Relaxed structures: SnGe2C

In SnGe2C, every Sn atom was replaced by Si or Pb. Each began in the structure of SnGe2C, and the atoms and the lattice relaxed within its symmetry.

SiGe2C (P3m1), unstable to distortion according to a learned potential, relaxed in rev-vdW-DF2 (Quantum ESPRESSO):
{"group": "P3m1", "cell": {"a": 3.106, "c": 8.023}, "sites": [["C", "1b", "1/3", "2/3", 0.5706], ["Ge", "1c", "2/3", "1/3", 0.1525], ["Ge", "1c", "2/3", "1/3", 0.4755], ["Si", "1b", "1/3", "2/3", 0.8014]]}
